Relaxed structures: MgY4Te5

Films of MgY4Te5 were cut with (001) or (100) faces. Each has the bulk's composition, and bare surfaces. Indices refer to the conventional cell of the ordered crystal (I4/m). On the cubic axes of the simpler crystal in which Mg and Y aren't told apart, (001) is of the type {100} and (100) is of the type {310}. The in-plane lattice was held at the bulk's, and all atoms relaxed.

The (001) surface of MgY4Te5 (I4/m), 9.1 Å film, relaxed in r2SCAN:
30
Lattice="9.7097 0 0 0 9.7097 0 0 0 19.0361" pbc="T T F"
Te 0 0 6.327
Te 5.821 2.07 6.276
Te 2.07 3.889 6.276
Te 7.639 5.821 6.276
Te 3.889 7.639 6.276
Y 3.002 0.885 6.666
Y 8.825 3.002 6.666
Mg 4.855 4.855 6.677
Y 0.885 6.708 6.666
Y 6.708 8.825 6.666
Mg 0 0 9.518
Te 2.694 1.06 9.518
Y 5.713 1.721 9.518
Te 8.649 2.694 9.518
Y 1.721 3.997 9.518
Te 4.855 4.855 9.518
Y 7.989 5.713 9.518
Te 1.06 7.016 9.518
Y 3.997 7.989 9.518
Te 7.016 8.649 9.518
Y 3.002 0.885 12.37
Y 8.825 3.002 12.37
Mg 4.855 4.855 12.359
Y 0.885 6.708 12.37
Y 6.708 8.825 12.37
Te 0 0 12.709
Te 5.821 2.07 12.76
Te 2.07 3.889 12.76
Te 7.639 5.821 12.76
Te 3.889 7.639 12.76

The (001) surface of MgY4Te5 (I4/m), 9.1 Å film, relaxed in PBEsol:
30
Lattice="9.5823 0 0 0 9.5823 0 0 0 19.0361" pbc="T T F"
Te 5.735 2.017 6.322
Te 2.017 3.847 6.322
Te 7.565 5.735 6.322
Te 3.847 7.565 6.322
Te 0 0 6.352
Y 2.917 0.914 6.678
Y 8.668 2.917 6.678
Mg 4.791 4.791 6.66
Y 0.914 6.666 6.678
Y 6.666 8.668 6.678
Mg 0 0 9.518
Te 2.716 0.986 9.518
Y 5.685 1.813 9.518
Te 8.597 2.716 9.518
Y 1.813 3.898 9.518
Te 4.791 4.791 9.518
Y 7.769 5.685 9.518
Te 0.986 6.866 9.518
Y 3.898 7.769 9.518
Te 6.866 8.597 9.518
Y 2.917 0.914 12.358
Y 8.668 2.917 12.358
Mg 4.791 4.791 12.376
Y 0.914 6.666 12.358
Y 6.666 8.668 12.358
Te 0 0 12.684
Te 5.735 2.017 12.715
Te 2.017 3.847 12.715
Te 7.565 5.735 12.715
Te 3.847 7.565 12.715

The (100) surface of MgY4Te5 (I4/m), 9.6 Å film, relaxed in r2SCAN:
20
Lattice="9.7097 0 0 0 6.1126 0 0 0 21.9356" pbc="T T F"
Te 0.882 0 6.286
Y 0.589 3.056 7.011
Te 7.369 3.056 7.327
Y 7.924 0 7.818
Te 4.834 0 8.56
Mg 4.897 3.056 8.646
Y 1.704 0 9.257
Te 2.17 3.056 9.557
Y 8.848 3.056 10.238
Te 8.689 0 10.679
Te 5.876 3.056 11.257
Y 5.717 0 11.697
Te 2.685 0 12.379
Y 3.151 3.056 12.678
Mg 9.667 0 13.29
Te 0.021 3.056 13.375
Y 6.64 3.056 14.118
Te 7.195 0 14.609
Y 4.266 0 14.925
Te 3.973 3.056 15.65

The (100) surface of MgY4Te5 (I4/m), 9.6 Å film, relaxed in PBEsol:
20
Lattice="9.5823 0 0 0 6.0386 0 0 0 21.9356" pbc="T T F"
Te 0.921 0 6.473
Y 0.773 3.019 7.065
Te 7.489 3.019 7.634
Y 7.875 0 8.04
Mg 4.625 3.019 8.243
Te 4.834 0 8.371
Y 1.904 0 9.384
Te 1.969 3.019 9.698
Y 8.609 3.019 10.544
Te 8.782 0 10.872
Te 5.592 3.019 11.064
Y 5.765 0 11.391
Te 2.822 0 12.237
Y 2.887 3.019 12.552
Te 9.539 3.019 13.565
Mg 0.166 0 13.693
Y 6.498 3.019 13.895
Te 6.884 0 14.301
Y 4.018 0 14.871
Te 3.87 3.019 15.462
